Relaxed structures: MnFe3Ni

Films of MnFe3Ni with (11-20) faces were cut to different thicknesses. Each has the bulk's composition, and bare surfaces. The in-plane lattice was held at the bulk's, and all atoms relaxed.

The (11-20) surface of MnFe3Ni (R3m), 4.8 Å film, spin-polarized, relaxed in PBEsol (doubtful):
20
Lattice="10.0999 -0.0005 0 -0.5817 4.1586 0 0 0 16.6347" pbc="T T F"
Fe -0.241 1.921 6.378
Fe 1.499 3.767 6.362
Fe 3.726 1.449 6.474
Mn 5.732 2.906 6.483
Ni 8.06 0.366 6.562
Mn 5.919 0.83 7.578
Fe 1.732 1.723 7.631
Fe -0.552 3.994 7.619
Ni 7.784 2.409 7.665
Fe 3.541 3.506 7.671
Ni 8.075 0.33 8.969
Fe 3.832 1.426 8.963
Fe -0.261 1.915 9.016
Fe 1.441 3.802 9.004
Mn 5.628 2.909 9.057
Ni 7.769 2.445 10.073
Mn 6.022 0.827 10.152
Fe 3.435 3.528 10.161
Fe 1.79 1.688 10.273
Fe -0.532 4 10.256

The (11-20) surface of MnFe3Ni (R3m), 6.1 Å film, spin-polarized, relaxed in PBEsol (doubtful):
25
Lattice="10.0999 -0.0005 0 -0.5817 4.1586 0 0 0 17.8462" pbc="T T F"
Fe 9.792 2.037 6.411
Mn 5.681 2.931 6.416
Fe 1.51 3.707 6.38
Ni 8.014 0.432 6.544
Fe 3.804 1.231 6.518
Fe 1.784 1.682 7.629
Fe 9.519 4.143 7.619
Mn 5.907 0.842 7.673
Ni 7.742 2.486 7.664
Fe 3.603 3.344 7.721
Ni 8.033 0.404 8.923
Fe 3.948 1.277 8.923
Fe 9.779 2.07 8.923
Mn 5.625 2.935 8.923
Fe 1.544 3.779 8.923
Fe 3.603 3.344 10.126
Mn 5.907 0.842 10.174
Fe 1.784 1.682 10.218
Ni 7.742 2.486 10.182
Fe 9.519 4.143 10.227
Ni 8.014 0.432 11.302
Fe 3.804 1.231 11.328
Fe 9.792 2.037 11.435
Mn 5.681 2.931 11.43
Fe 1.51 3.707 11.467

The (11-20) surface of MnFe3Ni (R3m), 7.3 Å film, spin-polarized, relaxed in PBEsol (doubtful):
30
Lattice="10.0999 -0.0005 0 -0.5817 4.1586 0 0 0 19.0578" pbc="T T F"
Fe 9.761 2.055 6.398
Mn 5.674 2.918 6.432
Ni 7.988 0.442 6.527
Fe 3.785 1.246 6.5
Fe 1.52 3.645 6.501
Fe 10.082 0.025 7.597
Mn 5.891 0.829 7.612
Fe 1.805 1.639 7.669
Ni 7.73 2.504 7.663
Fe 3.603 3.335 7.752
Ni 8.036 0.419 8.925
Fe 3.933 1.242 8.932
Fe -0.28 2.131 8.883
Fe 1.574 3.764 8.944
Mn 5.623 2.913 8.97
Mn 5.914 0.833 10.088
Fe 1.864 1.685 10.113
Ni 7.745 2.498 10.133
Fe 3.642 3.321 10.126
Fe 0.011 0.052 10.175
Fe 3.894 1.255 11.306
Ni 8.02 0.424 11.395
Mn 5.6 2.908 11.445
Fe 1.515 3.719 11.389
Fe 9.791 2.104 11.461
Ni 7.698 2.522 12.531
Mn 5.965 0.839 12.626
Fe 1.81 1.566 12.557
Fe 3.495 3.325 12.558
Fe 9.471 4.135 12.66

The (11-20) surface of MnFe3Ni (R3m), 8.5 Å film, spin-polarized, relaxed in PBEsol (doubtful):
35
Lattice="10.0999 -0.0005 0 -0.5817 4.1586 0 0 0 20.2694" pbc="T T F"
Mn 5.637 2.95 6.342
Fe 9.762 2.075 6.383
Ni 7.981 0.458 6.512
Fe 3.806 1.191 6.549
Fe 1.526 3.649 6.527
Fe 10.068 0.037 7.575
Mn 5.907 0.845 7.64
Ni 7.702 2.521 7.621
Fe 1.803 1.626 7.687
Fe 3.598 3.299 7.737
Ni 8.031 0.435 8.917
Fe 3.916 1.192 8.933
Fe 9.798 2.145 8.859
Mn 5.628 2.914 8.922
Fe 1.585 3.732 8.944
Fe 0.035 0.08 10.135
Mn 5.922 0.834 10.135
Fe 1.862 1.667 10.135
Ni 7.751 2.502 10.135
Fe 3.625 3.306 10.135
Fe 3.916 1.192 11.337
Mn 5.628 2.914 11.348
Fe 1.585 3.732 11.325
Ni 8.031 0.435 11.352
Fe 9.798 2.145 11.41
Fe 3.598 3.299 12.532
Mn 5.907 0.845 12.629
Fe 1.803 1.626 12.582
Ni 7.702 2.521 12.648
Fe 10.068 0.037 12.694
Fe 3.806 1.191 13.721
Fe 1.526 3.649 13.742
Ni 7.981 0.458 13.757
Fe 9.762 2.075 13.887
Mn 5.637 2.95 13.928
